NaRb3H4 (Fmm2)

This crystal was derived from NaLi3H4 (Pmmm; itself made from LiH by substitution) by replacing Li by Rb, then rearranging the Rb and Na atoms into a pattern of space group Fmm2.

How was it computed?
r2SCAN: meta-GGA DFT (VASP), gave the structure
HSE06@PBE: hybrid DFT (GPAW), at the r2SCAN geometry
PBE: plane-wave DFT (VASP), relaxed for itself

Computing times, on virtual CPUs of a shared server
Method | k-points | One run
r2SCAN (VASP) | 4×4×4 | not given
r2SCAN (GPAW) | 4×4×4 | 6.5 min on 4 CPUs
PBE (VASP) | 4×4×4 | not given
HSE06@PBE (GPAW) | 3×3×3 | 3.4 min on 4 CPUs
One run is the wall time to compute the 16-atom cell from scratch, at fixed geometry with those k-points, plus any analysis of its bands, orbitals and charges, which differs between methods.

Where are the atoms?
data_NaRb3H4
_symmetry_space_group_name_H-M 'Fmm2'
_symmetry_Int_Tables_number 42
_cell_length_a 8.258
_cell_length_b 11.301
_cell_length_c 16.651
_cell_angle_alpha 90
_cell_angle_beta 90
_cell_angle_gamma 90
loop_
_atom_site_label
_atom_site_fract_x
_atom_site_fract_y
_atom_site_fract_z
H1 0 0.2698 0.0004
H2 0.2868 0 0.1031
H3 0 0.2106 0.2518
H4 0.236 0 0.3671
Rb1 0.25 0.25 0.1259
Rb2 0 0 0.7421
Na1 0 0 0.2885
Rb3 0.25 0.25 0.3793
Rb4 0 0 0.0039
Na2 0 0 0.5102

What does the calculation predict?
Method | Band gap (eV) | Formation energy (eV/atom) | Volume per atom (Å³) | Harmonic-mean electron mass (m_e)
r2SCAN | 3.07 | −0.226 | 24.28 | 0.541
HSE06@PBE | 3.63 | n/a | n/a | n/a
PBE | 2.72 | −0.131 | 24.94 | 0.537

In r2SCAN the gap is nearly direct in this ordered cell; the valence edge is mainly H s; the conduction edge is mainly Rb d, Na s and Rb s.

What is known of its stability?
At 0 K, the machine-learned potential PET-MAD-S 1.6 finds almost no stiffness against one strain.